Relaxed structures: AgGaSe2

Shear strain was applied to AgGaSe2 between [001] and [110]. The strain is the decrease of the right angle between them, in hundredths of a radian. Only the atoms relaxed in the strained cells.

AgGaSe2 (I-42d), relaxed in LDA (GPAW):
{"group": "I-42d", "cell": {"a": 5.843, "c": 11.061}, "sites": [["Ag", "4a", 0, 0, 0], ["Ga", "4b", 0, 0, 0.5], ["Se", "8d", 0.2281, 0.75, 0.625]]}

AgGaSe2 (I-42d), relaxed in vdW-DF3-opt1 (Quantum ESPRESSO):
{"group": "I-42d", "cell": {"a": 5.955, "c": 11.096}, "sites": [["Ag", "4a", 0, 0, 0], ["Ga", "4b", 0, 0, 0.5], ["Se", "8d", 0.2238, 0.75, 0.625]]}

AgGaSe2 (I-42d), relaxed in rSCAN (VASP):
{"group": "I-42d", "cell": {"a": 5.996, "c": 11.058}, "sites": [["Ag", "4a", 0, 0, 0], ["Ga", "4b", 0, 0, 0.5], ["Se", "8d", 0.2185, 0.75, 0.625]]}

AgGaSe2 (I-42d), +1.12% shear strain between [001] and [110], relaxed in HSE06 (VASP):
{"group": "Cc", "cell": {"a": 8.513, "b": 8.513, "c": 6.942, "beta": 127.18}, "sites": [["Ag", "4a", 0.3728, 0.3775, 0.4998], ["Ga", "4a", 0.3755, 0.1251, 0.0002], ["Se", "4a", 0.0187, 0.1426, 0.7521], ["Se", "4a", 0.483, 0.1092, 0.7479]]}

AgGaSe2 (I-42d), +1.12% shear strain between [001] and [110], relaxed in PBEsol (VASP):
{"group": "Cc", "cell": {"a": 8.368, "b": 8.367, "c": 6.915, "beta": 126.59}, "sites": [["Ag", "4a", 0.3726, 0.3779, 0.4999], ["Ga", "4a", 0.3755, 0.1251, 0.0001], ["Se", "4a", 0.0146, 0.1386, 0.7523], ["Se", "4a", 0.4873, 0.1136, 0.7477]]}

AgGaSe2 (I-42d), +1.12% shear strain between [001] and [110], relaxed in r2SCAN (VASP):
{"group": "Cc", "cell": {"a": 8.499, "b": 8.499, "c": 6.918, "beta": 127.26}, "sites": [["Ag", "4a", 0.3723, 0.379, 0.4999], ["Ga", "4a", 0.3758, 0.1249, 0.0001], ["Se", "4a", 0.0184, 0.1424, 0.753], ["Se", "4a", 0.4835, 0.1106, 0.747]]}

AgGaSe2 (I-42d), +1.12% shear strain between [001] and [110], relaxed in vdW-DF3-opt1 (Quantum ESPRESSO):
{"group": "Cc", "cell": {"a": 8.423, "b": 8.423, "c": 6.927, "beta": 126.8}, "sites": [["Ag", "4a", 0.372, 0.3794, 0.4999], ["Ga", "4a", 0.376, 0.1248, 0.0002], ["Se", "4a", 0.0158, 0.1399, 0.7533], ["Se", "4a", 0.4862, 0.1137, 0.7467]]}

AgGaSe2 (I-42d), +2.25% shear strain between [001] and [110], relaxed in HSE06 (VASP):
{"group": "Cc", "cell": {"a": 8.514, "b": 8.513, "c": 6.904, "beta": 126.77}, "sites": [["Ag", "4a", 0.3709, 0.3795, 0.4999], ["Ga", "4a", 0.3757, 0.1255, 0.0001], ["Se", "4a", 0.0203, 0.1432, 0.7538], ["Se", "4a", 0.4831, 0.1097, 0.7462]]}

AgGaSe2 (I-42d), +2.25% shear strain between [001] and [110], relaxed in PBEsol (VASP):
{"group": "Cc", "cell": {"a": 8.368, "b": 8.367, "c": 6.877, "beta": 126.17}, "sites": [["Ag", "4a", 0.3701, 0.3811, 0.4999], ["Ga", "4a", 0.3762, 0.125, 0.0002], ["Se", "4a", 0.0167, 0.1398, 0.7547], ["Se", "4a", 0.487, 0.1149, 0.7452]]}

AgGaSe2 (I-42d), +2.25% shear strain between [001] and [110], relaxed in r2SCAN (VASP):
{"group": "Cc", "cell": {"a": 8.499, "b": 8.499, "c": 6.88, "beta": 126.85}, "sites": [["Ag", "4a", 0.3694, 0.3831, 0.4995], ["Ga", "4a", 0.3768, 0.1248, 0.0004], ["Se", "4a", 0.0209, 0.1439, 0.7562], ["Se", "4a", 0.4829, 0.1122, 0.7439]]}

AgGaSe2 (I-42d), +2.25% shear strain between [001] and [110], relaxed in vdW-DF3-opt1 (Quantum ESPRESSO):
{"group": "Cc", "cell": {"a": 8.423, "b": 8.423, "c": 6.889, "beta": 126.39}, "sites": [["Ag", "4a", 0.3691, 0.3846, 0.5001], ["Ga", "4a", 0.3769, 0.1244, 0.9998], ["Se", "4a", 0.0184, 0.1421, 0.757], ["Se", "4a", 0.4855, 0.1158, 0.743]]}

AgGaSe2 (I-42d), +3.38% shear strain between [001] and [110], relaxed in HSE06 (VASP):
{"group": "Cc", "cell": {"a": 8.514, "b": 8.513, "c": 6.866, "beta": 126.36}, "sites": [["Ag", "4a", 0.3687, 0.3815, 0.4997], ["Ga", "4a", 0.3761, 0.1257, 0.0003], ["Se", "4a", 0.0221, 0.1438, 0.7555], ["Se", "4a", 0.4831, 0.1105, 0.7444]]}

AgGaSe2 (I-42d), +3.38% shear strain between [001] and [110], relaxed in PBEsol (VASP):
{"group": "Cc", "cell": {"a": 8.369, "b": 8.367, "c": 6.839, "beta": 125.76}, "sites": [["Ag", "4a", 0.3677, 0.3841, 0.4997], ["Ga", "4a", 0.3767, 0.125, 0.0003], ["Se", "4a", 0.0187, 0.1408, 0.757], ["Se", "4a", 0.4869, 0.1161, 0.743]]}

AgGaSe2 (I-42d), +3.38% shear strain between [001] and [110], relaxed in r2SCAN (VASP):
{"group": "Cc", "cell": {"a": 8.5, "b": 8.499, "c": 6.842, "beta": 126.44}, "sites": [["Ag", "4a", 0.367, 0.3865, 0.4994], ["Ga", "4a", 0.3774, 0.1249, 0.0005], ["Se", "4a", 0.023, 0.1449, 0.7586], ["Se", "4a", 0.4827, 0.1134, 0.7415]]}

AgGaSe2 (I-42d), +3.38% shear strain between [001] and [110], relaxed in LDA (GPAW):
{"group": "Cc", "cell": {"a": 8.265, "b": 8.264, "c": 6.792, "beta": 125.51}, "sites": [["Ag", "4a", 0.368, 0.3828, 0.4998], ["Ga", "4a", 0.3764, 0.1252, 0.0003], ["Se", "4a", 0.0168, 0.1388, 0.7562], ["Se", "4a", 0.4888, 0.1172, 0.7438]]}

AgGaSe2 (I-42d), +3.38% shear strain between [001] and [110], relaxed in vdW-DF3-opt1 (Quantum ESPRESSO):
{"group": "Cc", "cell": {"a": 8.424, "b": 8.423, "c": 6.851, "beta": 125.97}, "sites": [["Ag", "4a", 0.3662, 0.3891, 0.4998], ["Ga", "4a", 0.3779, 0.124, 0], ["Se", "4a", 0.0209, 0.1438, 0.7603], ["Se", "4a", 0.485, 0.1176, 0.7399]]}

AgGaSe2 (I-42d), +3.38% shear strain between [001] and [110], relaxed in rSCAN (VASP):
{"group": "Cc", "cell": {"a": 8.479, "b": 8.478, "c": 6.854, "beta": 126.25}, "sites": [["Ag", "4a", 0.3671, 0.3844, 0.4978], ["Ga", "4a", 0.3773, 0.1249, 0.002], ["Se", "4a", 0.0223, 0.1435, 0.7571], ["Se", "4a", 0.4833, 0.1131, 0.7432]]}
